Relaxed structures: TiNbB2

Films of TiNbB2 with (010) faces were cut to different thicknesses. Each has the bulk's composition, and bare surfaces. Indices refer to the conventional cell of the ordered crystal (Amm2). The in-plane lattice was held at the bulk's, and all atoms relaxed.

TiNbB2 (Amm2), relaxed in PBE (Quantum ESPRESSO):
{"group": "Amm2", "cell": {"a": 3.1, "b": 3.292, "c": 8.66}, "sites": [["B", "2a", 0, 0, 0.4436], ["B", "2b", 0.5, 0, 0.5581], ["Nb", "2b", 0.5, 0, 0.854], ["Ti", "2a", 0, 0, 0.1443]]}

The (010) surface of TiNbB2 (Amm2), 4.9 Å film, relaxed in PBE (Quantum ESPRESSO):
12
Lattice="8.6601 0 0 0 3.1002 0 0 0 16.2914" pbc="T T F"
Ti 5.506 0 6.57
B 0.437 1.55 6.648
Nb 3.065 1.55 6.576
B 8.303 0 6.655
Ti 1.339 0 8.146
B 3.835 0 8.146
B 4.816 1.55 8.146
Nb 7.35 1.55 8.146
B 8.303 0 9.637
B 0.437 1.55 9.643
Ti 5.506 0 9.721
Nb 3.065 1.55 9.715

The (010) surface of TiNbB2 (Amm2), 6.6 Å film, relaxed in PBE (Quantum ESPRESSO):
16
Lattice="8.6601 0 0 0 3.1002 0 0 0 17.9371" pbc="T T F"
Ti 5.436 0 6.554
B 8.337 0 6.619
B 0.481 1.55 6.63
Nb 3.079 1.55 6.62
Ti 1.303 0 8.148
Nb 7.368 1.55 8.06
B 3.83 0 8.203
B 4.807 1.55 8.171
B 8.16 0 9.735
Ti 5.633 0 9.789
B 0.477 1.55 9.766
Nb 3.038 1.55 9.877
B 4.007 0 11.318
B 4.811 1.55 11.307
Nb 7.409 1.55 11.317
Ti 1.106 0 11.383

The (010) surface of TiNbB2 (Amm2), 8.2 Å film, relaxed in PBE (Quantum ESPRESSO):
20
Lattice="8.6601 0 0 0 3.1002 0 0 0 19.5829" pbc="T T F"
Ti 5.471 0 6.546
Nb 3.083 1.55 6.578
B 8.312 0 6.677
B 0.46 1.55 6.679
B 4.832 1.55 8.14
Nb 7.358 1.55 8.117
Ti 1.308 0 8.168
B 3.839 0 8.152
Ti 5.557 0 9.791
B 8.177 0 9.791
B 0.464 1.55 9.791
Nb 3.079 1.55 9.791
Ti 1.308 0 11.415
B 3.839 0 11.431
B 4.832 1.55 11.443
Nb 7.358 1.55 11.466
B 8.312 0 12.906
B 0.46 1.55 12.904
Ti 5.471 0 13.037
Nb 3.083 1.55 13.005

The (010) surface of TiNbB2 (Amm2), 9.9 Å film, relaxed in PBE (Quantum ESPRESSO):
24
Lattice="8.6601 0 0 0 3.1002 0 0 0 21.2286" pbc="T T F"
Ti 5.457 0 6.562
Nb 3.092 1.55 6.59
B 8.318 0 6.66
B 0.465 1.55 6.663
Nb 7.357 1.55 8.093
Ti 1.318 0 8.153
B 3.834 0 8.183
B 4.826 1.55 8.167
Ti 5.566 0 9.814
B 8.178 0 9.761
B 0.485 1.55 9.772
Nb 3.064 1.55 9.823
Ti 1.236 0 11.415
Nb 7.394 1.55 11.405
B 3.848 0 11.468
B 4.815 1.55 11.457
B 8.164 0 13.045
Ti 5.648 0 13.075
B 0.496 1.55 13.062
Nb 3.027 1.55 13.136
B 3.988 0 14.569
B 4.795 1.55 14.566
Nb 7.422 1.55 14.638
Ti 1.127 0 14.666
